Pd2HgMgO4 (C2/m)

Pd2HgMgO4 was modelled from Pd2HgCoO4 (C2/m; itself made from PtCoO2 by substitution) by replacing Co by Mg.

How was it computed?
VASP relaxed the cell in LDA, with PBE PAW potentials (O, Mg, Pd, Hg), a 520 eV cutoff, Gaussian smearing of 0.1 eV. A copy was also relaxed with the machine-learned potential MACE-MPA-0.

Computing times, on virtual CPUs of a shared server
Method | k-points | One run
LDA (VASP) | 13×6×13 | 2 min on 6 CPUs
MACE-MPA-0 | n/a | under 1 s on 1 CPU
One run is the wall time to compute the 8-atom cell from scratch, at fixed geometry with those k-points, plus any analysis of its bands, orbitals and charges, which differs between methods.

The cell's proportions changed by 22% as it relaxed. The density of states is a broadened average over interpolated bands, and can be 20% or more from the value at the Fermi level itself.

What does the calculation predict?
Property | Method and value
Formation energy (eV/atom) | LDA gives −1.002
Volume per atom (Å³) | LDA gives 12.51, MACE-MPA-0 gives 13.96
Bulk modulus (GPa) | MACE-MPA-0 gives 92
Density of states at E_F (states/eV per atom) | LDA gives 0.59

It has no band gap in LDA, and the states at the Fermi level are mainly Pd d and O p.

What is known of its stability?
At 0 K, MACE-MPA-0 finds no imaginary vibration in a supercell of 16 atoms.

Where are the atoms?
The crystal is monoclinic (C2/m). Its primitive cell in fractional coordinates:
a, b, c = 3.049, 5.346, 6.366 Å; α, β, γ = 96.32°, 103.86°, 90°
O 0.0891 0.1759 0.1782
O 0.9109 0.8241 0.8218
O 0.6017 0.7323 0.2034
O 0.3983 0.2677 0.7966
Mg 0.5 0 0
Pd 0.7551 0.7717 0.5102
Pd 0.2449 0.2283 0.4898
Hg 0 0.5 0